Relaxed structures: C6H8Cl4Hg2N2

In C6H8Cl4Hg2N2, every Cl atom was replaced by F, Br or I. Each began in the structure of C6H8Cl4Hg2N2, and the atoms and the lattice relaxed within its symmetry.

C6H8Cl4Hg2N2 (P-1), relaxed in r2SCAN+D3(BJ):
{"group": "P-1", "cell": {"a": 3.875, "b": 8.043, "c": 9.981, "alpha": 80.82, "beta": 86.02, "gamma": 80.18}, "sites": [["C", "2i", 0.0581, 0.157, 0.0047], ["C", "2i", 0.081, 0.0356, 0.1218], ["C", "2i", 0.1665, 0.0765, 0.2545], ["Cl", "2i", 0.2949, 0.2812, 0.5278], ["Cl", "2i", 0.3943, 0.5165, 0.8187], ["H", "2i", 0.0661, 0.913, 0.677], ["H", "2i", 0.1069, 0.285, 0.0076], ["H", "2i", 0.2649, 0.197, 0.2417], ["H", "2i", 0.3612, 0.9758, 0.3045], ["Hg", "2i", 0.1383, 0.6236, 0.3096], ["N", "2i", 0.0213, 0.8781, 0.1143]]}

C6H8Cl4Hg2N2 (P-1), relaxed in rVV10:
{"group": "P-1", "cell": {"a": 3.896, "b": 8.052, "c": 9.962, "alpha": 80.88, "beta": 86.51, "gamma": 80.47}, "sites": [["C", "2i", 0.0603, 0.1577, 0.0051], ["C", "2i", 0.0861, 0.0354, 0.1229], ["C", "2i", 0.1742, 0.0765, 0.2567], ["Cl", "2i", 0.2997, 0.2811, 0.5259], ["Cl", "2i", 0.3816, 0.5223, 0.8217], ["H", "2i", 0.058, 0.9128, 0.6746], ["H", "2i", 0.111, 0.2863, 0.0079], ["H", "2i", 0.2734, 0.1978, 0.2438], ["H", "2i", 0.3689, 0.9755, 0.3077], ["Hg", "2i", 0.144, 0.6205, 0.3095], ["N", "2i", 0.0244, 0.877, 0.1149]]}

C6H8Cl4Hg2N2 (P-1), relaxed in r2SCAN+D4:
{"group": "P-1", "cell": {"a": 3.887, "b": 8.073, "c": 10.009, "alpha": 80.65, "beta": 86.19, "gamma": 80.24}, "sites": [["C", "2i", 0.0562, 0.1566, 0.0045], ["C", "2i", 0.0799, 0.0355, 0.1215], ["C", "2i", 0.1642, 0.0765, 0.2539], ["Cl", "2i", 0.2921, 0.2815, 0.5288], ["Cl", "2i", 0.3967, 0.5151, 0.8181], ["H", "2i", 0.0678, 0.9133, 0.6782], ["H", "2i", 0.1033, 0.2845, 0.0074], ["H", "2i", 0.2616, 0.1969, 0.241], ["H", "2i", 0.3585, 0.9764, 0.3043], ["Hg", "2i", 0.1386, 0.6239, 0.3096], ["N", "2i", 0.0221, 0.8783, 0.1142]]}

C6H8Cl4Hg2N2 (P-1), relaxed in HSE06+D3(BJ):
{"group": "P-1", "cell": {"a": 3.907, "b": 8.067, "c": 9.969, "alpha": 81.07, "beta": 85.59, "gamma": 80.41}, "sites": [["C", "2i", 0.0559, 0.1561, 0.0051], ["C", "2i", 0.0807, 0.0353, 0.1214], ["C", "2i", 0.1644, 0.0768, 0.2539], ["Cl", "2i", 0.2934, 0.2793, 0.5316], ["Cl", "2i", 0.4046, 0.5157, 0.819], ["H", "2i", 0.067, 0.9125, 0.6773], ["H", "2i", 0.1034, 0.2838, 0.0085], ["H", "2i", 0.2626, 0.197, 0.2408], ["H", "2i", 0.357, 0.9774, 0.3036], ["Hg", "2i", 0.1348, 0.6234, 0.3082], ["N", "2i", 0.0234, 0.8787, 0.1133]]}

C6H8F4Hg2N2 (P-1), relaxed in rVV10:
{"group": "P-1", "cell": {"a": 3.652, "b": 7.274, "c": 8.535, "alpha": 78.26, "beta": 87.28, "gamma": 89.12}, "sites": [["C", "2i", 0.0768, 0.8246, 0.9788], ["C", "2i", 0.1624, 0.9791, 0.8551], ["C", "2i", 0.3259, 0.9531, 0.6978], ["F", "2i", 0.2502, 0.6649, 0.4685], ["F", "2i", 0.2973, 0.4447, 0.1908], ["H", "2i", 0.1077, 0.9268, 0.6206], ["H", "2i", 0.1399, 0.682, 0.9648], ["H", "2i", 0.4772, 0.0781, 0.6355], ["H", "2i", 0.4951, 0.1715, 0.286], ["Hg", "2i", 0.2299, 0.4278, 0.6939], ["N", "2i", 0.0831, 0.1534, 0.881]]}

C6H8F4Hg2N2 (P-1), relaxed in r2SCAN+D4:
{"group": "P-1", "cell": {"a": 3.622, "b": 7.199, "c": 8.538, "alpha": 102.15, "beta": 92.64, "gamma": 90.07}, "sites": [["C", "2i", 0.0742, 0.8239, 0.0186], ["C", "2i", 0.1555, 0.9787, 0.1442], ["C", "2i", 0.313, 0.9518, 0.301], ["F", "2i", 0.255, 0.6609, 0.532], ["F", "2i", 0.2929, 0.4482, 0.8016], ["H", "2i", 0.0905, 0.9253, 0.3758], ["H", "2i", 0.1353, 0.6806, 0.0311], ["H", "2i", 0.4676, 0.0773, 0.3646], ["H", "2i", 0.4878, 0.8267, 0.2847], ["Hg", "2i", 0.2293, 0.4263, 0.3086], ["N", "2i", 0.0786, 0.1537, 0.1211]]}

C6H8F4Hg2N2 (P-1), relaxed in HSE06+D3(BJ):
{"group": "P-1", "cell": {"a": 3.64, "b": 7.23, "c": 8.575, "alpha": 77.13, "beta": 86.97, "gamma": 89.88}, "sites": [["C", "2i", 0.0686, 0.8253, 0.9812], ["C", "2i", 0.1563, 0.9805, 0.8564], ["C", "2i", 0.3154, 0.9547, 0.7004], ["F", "2i", 0.2546, 0.6595, 0.4656], ["F", "2i", 0.2972, 0.4508, 0.1999], ["H", "2i", 0.0953, 0.9307, 0.6255], ["H", "2i", 0.1257, 0.6827, 0.9681], ["H", "2i", 0.4725, 0.0794, 0.6369], ["H", "2i", 0.488, 0.8293, 0.7175], ["Hg", "2i", 0.2267, 0.4295, 0.6913], ["N", "2i", 0.0851, 0.1542, 0.8798]]}

C6H8Br4Hg2N2 (P-1), relaxed in r2SCAN+D3(BJ):
{"group": "P-1", "cell": {"a": 4.031, "b": 8.294, "c": 10.352, "alpha": 80.02, "beta": 86.26, "gamma": 79.9}, "sites": [["Br", "2i", 0.2759, 0.2648, 0.5258], ["Br", "2i", 0.3806, 0.5166, 0.8174], ["C", "2i", 0.0528, 0.1532, 0.0013], ["C", "2i", 0.0885, 0.035, 0.1154], ["C", "2i", 0.1832, 0.0751, 0.2411], ["H", "2i", 0.0303, 0.9225, 0.6881], ["H", "2i", 0.0974, 0.2783, 0.0015], ["H", "2i", 0.2634, 0.1957, 0.2267], ["H", "2i", 0.3856, 0.9806, 0.2854], ["Hg", "2i", 0.1498, 0.6334, 0.3088], ["N", "2i", 0.0337, 0.8811, 0.1116]]}

C6H8Br4Hg2N2 (P-1), relaxed in rVV10:
{"group": "P-1", "cell": {"a": 4.055, "b": 8.275, "c": 10.331, "alpha": 80.29, "beta": 86.36, "gamma": 79.92}, "sites": [["Br", "2i", 0.2918, 0.2653, 0.5229], ["Br", "2i", 0.3678, 0.5226, 0.8212], ["C", "2i", 0.0607, 0.1533, 0.0011], ["C", "2i", 0.0944, 0.0347, 0.1161], ["C", "2i", 0.1939, 0.0747, 0.2425], ["H", "2i", 0.0161, 0.9251, 0.6846], ["H", "2i", 0.1122, 0.2785, 0.0009], ["H", "2i", 0.2706, 0.1972, 0.2282], ["H", "2i", 0.4006, 0.9806, 0.2853], ["Hg", "2i", 0.1501, 0.6292, 0.3094], ["N", "2i", 0.0317, 0.8805, 0.1124]]}

C6H8Br4Hg2N2 (P-1), relaxed in r2SCAN+D4:
{"group": "P-1", "cell": {"a": 4.043, "b": 8.357, "c": 10.381, "alpha": 79.68, "beta": 86.58, "gamma": 79.93}, "sites": [["Br", "2i", 0.2745, 0.2657, 0.5266], ["Br", "2i", 0.384, 0.5129, 0.8167], ["C", "2i", 0.0467, 0.153, 0.0007], ["C", "2i", 0.0846, 0.0358, 0.1152], ["C", "2i", 0.1752, 0.0769, 0.2407], ["H", "2i", 0.0389, 0.9207, 0.6899], ["H", "2i", 0.0861, 0.2781, 0.0005], ["H", "2i", 0.2535, 0.1972, 0.2257], ["H", "2i", 0.377, 0.9838, 0.2867], ["Hg", "2i", 0.1504, 0.6352, 0.3091], ["N", "2i", 0.0358, 0.8821, 0.112]]}

C6H8Br4Hg2N2 (P-1), relaxed in HSE06+D3(BJ):
{"group": "P-1", "cell": {"a": 4.035, "b": 8.301, "c": 10.294, "alpha": 80.04, "beta": 85.99, "gamma": 80.15}, "sites": [["Br", "2i", 0.2718, 0.2636, 0.5276], ["Br", "2i", 0.3818, 0.5167, 0.8172], ["C", "2i", 0.0511, 0.1527, 0.0013], ["C", "2i", 0.0902, 0.0346, 0.1153], ["C", "2i", 0.1851, 0.0753, 0.2411], ["H", "2i", 0.0289, 0.9206, 0.6878], ["H", "2i", 0.0948, 0.2778, 0.0017], ["H", "2i", 0.2684, 0.1953, 0.2257], ["H", "2i", 0.3853, 0.9812, 0.286], ["Hg", "2i", 0.1513, 0.6314, 0.3087], ["N", "2i", 0.0373, 0.8813, 0.1112]]}

C6H8I4Hg2N2 (P-1), relaxed in rVV10:
{"group": "P-1", "cell": {"a": 4.446, "b": 8.311, "c": 10.906, "alpha": 80.28, "beta": 83.6, "gamma": 77.24}, "sites": [["C", "2i", 0.0934, 0.1428, 0.9956], ["C", "2i", 0.134, 0.0206, 0.1017], ["C", "2i", 0.2762, 0.046, 0.2129], ["H", "2i", 0.1034, 0.0568, 0.2933], ["H", "2i", 0.1722, 0.2593, 0.991], ["H", "2i", 0.3717, 0.1595, 0.1942], ["H", "2i", 0.4621, 0.9392, 0.2414], ["Hg", "2i", 0.1472, 0.6243, 0.3032], ["I", "2i", 0.2391, 0.2277, 0.5204], ["I", "2i", 0.3276, 0.539, 0.8164], ["N", "2i", 0.038, 0.8767, 0.1043]]}

C6H8I4Hg2N2 (P-1), relaxed in r2SCAN+D4:
{"group": "P-1", "cell": {"a": 4.431, "b": 8.501, "c": 10.968, "alpha": 79.91, "beta": 83.56, "gamma": 77.02}, "sites": [["C", "2i", 0.0794, 0.1421, 0.9953], ["C", "2i", 0.124, 0.024, 0.1011], ["C", "2i", 0.2579, 0.0526, 0.2116], ["H", "2i", 0.0842, 0.0592, 0.2906], ["H", "2i", 0.1465, 0.2582, 0.9909], ["H", "2i", 0.3422, 0.1661, 0.1933], ["H", "2i", 0.4497, 0.952, 0.24], ["Hg", "2i", 0.1575, 0.638, 0.3016], ["I", "2i", 0.2386, 0.2333, 0.5262], ["I", "2i", 0.3378, 0.5268, 0.813], ["N", "2i", 0.0421, 0.881, 0.1039]]}

C6H8I4Hg2N2 (P-1), relaxed in HSE06+D3(BJ):
{"group": "P-1", "cell": {"a": 4.36, "b": 8.366, "c": 10.815, "alpha": 80.21, "beta": 84.17, "gamma": 77.78}, "sites": [["C", "2i", 0.0825, 0.1437, 0.996], ["C", "2i", 0.1271, 0.0242, 0.1026], ["C", "2i", 0.263, 0.0539, 0.2149], ["H", "2i", 0.0856, 0.0626, 0.2936], ["H", "2i", 0.1527, 0.2613, 0.9921], ["H", "2i", 0.353, 0.168, 0.1961], ["H", "2i", 0.4539, 0.9519, 0.2452], ["Hg", "2i", 0.1561, 0.6282, 0.306], ["I", "2i", 0.2295, 0.2321, 0.5227], ["I", "2i", 0.3367, 0.5302, 0.8127], ["N", "2i", 0.042, 0.8797, 0.1045]]}

C6H8Br4Hg2N2 (P-1), held on the lattice of C6H8Cl4Hg2N2, relaxed in r2SCAN+D3(BJ):
{"group": "P-1", "cell": {"a": 3.876, "b": 8.032, "c": 9.988, "alpha": 80.91, "beta": 86.15, "gamma": 80.15}, "sites": [["Br", "2i", 0.3054, 0.2677, 0.5177], ["Br", "2i", 0.3611, 0.527, 0.8234], ["C", "2i", 0.0746, 0.1544, 0.0033], ["C", "2i", 0.0939, 0.0336, 0.1203], ["C", "2i", 0.1924, 0.0728, 0.2511], ["H", "2i", 0.0298, 0.9247, 0.6756], ["H", "2i", 0.138, 0.2802, 0.005], ["H", "2i", 0.2785, 0.1963, 0.2381], ["H", "2i", 0.4009, 0.9751, 0.2955], ["Hg", "2i", 0.1452, 0.6301, 0.3084], ["N", "2i", 0.0177, 0.8786, 0.1143]]}

C6H8Br4Hg2N2 (P-1), held on the lattice of C6H8Cl4Hg2N2, relaxed in rVV10:
{"group": "P-1", "cell": {"a": 3.896, "b": 8.052, "c": 9.962, "alpha": 80.88, "beta": 86.52, "gamma": 80.47}, "sites": [["Br", "2i", 0.3135, 0.2685, 0.516], ["Br", "2i", 0.3406, 0.5341, 0.8273], ["C", "2i", 0.0815, 0.1543, 0.0025], ["C", "2i", 0.1059, 0.0326, 0.1203], ["C", "2i", 0.2144, 0.0712, 0.2512], ["H", "2i", 0.0018, 0.9294, 0.6725], ["H", "2i", 0.1508, 0.2798, 0.0032], ["H", "2i", 0.2971, 0.1963, 0.2376], ["H", "2i", 0.4286, 0.9745, 0.2936], ["Hg", "2i", 0.1559, 0.6249, 0.3089], ["N", "2i", 0.023, 0.8775, 0.1152]]}

C6H8Br4Hg2N2 (P-1), held on the lattice of C6H8Cl4Hg2N2, relaxed in r2SCAN+D4:
{"group": "P-1", "cell": {"a": 3.889, "b": 8.071, "c": 10.016, "alpha": 80.68, "beta": 86.26, "gamma": 80.23}, "sites": [["Br", "2i", 0.3006, 0.2679, 0.5185], ["Br", "2i", 0.3626, 0.5256, 0.8228], ["C", "2i", 0.0698, 0.1545, 0.0031], ["C", "2i", 0.0925, 0.0338, 0.1199], ["C", "2i", 0.1899, 0.0732, 0.2503], ["H", "2i", 0.0323, 0.9235, 0.677], ["H", "2i", 0.1291, 0.2805, 0.0048], ["H", "2i", 0.2769, 0.196, 0.2369], ["H", "2i", 0.3964, 0.9757, 0.2957], ["Hg", "2i", 0.147, 0.6305, 0.3084], ["N", "2i", 0.0211, 0.8786, 0.1141]]}

C6H8Br4Hg2N2 (P-1), held on the lattice of C6H8Cl4Hg2N2, relaxed in HSE06+D3(BJ):
{"group": "P-1", "cell": {"a": 3.905, "b": 8.059, "c": 9.973, "alpha": 81.12, "beta": 85.73, "gamma": 80.39}, "sites": [["Br", "2i", 0.3015, 0.2662, 0.5206], ["Br", "2i", 0.3669, 0.5254, 0.8228], ["C", "2i", 0.0699, 0.1541, 0.0036], ["C", "2i", 0.0938, 0.0336, 0.1198], ["C", "2i", 0.1903, 0.0737, 0.2504], ["H", "2i", 0.0326, 0.9209, 0.6768], ["H", "2i", 0.1298, 0.2799, 0.0057], ["H", "2i", 0.2809, 0.1957, 0.2368], ["H", "2i", 0.393, 0.976, 0.2957], ["Hg", "2i", 0.1432, 0.6292, 0.3075], ["N", "2i", 0.0226, 0.879, 0.1132]]}
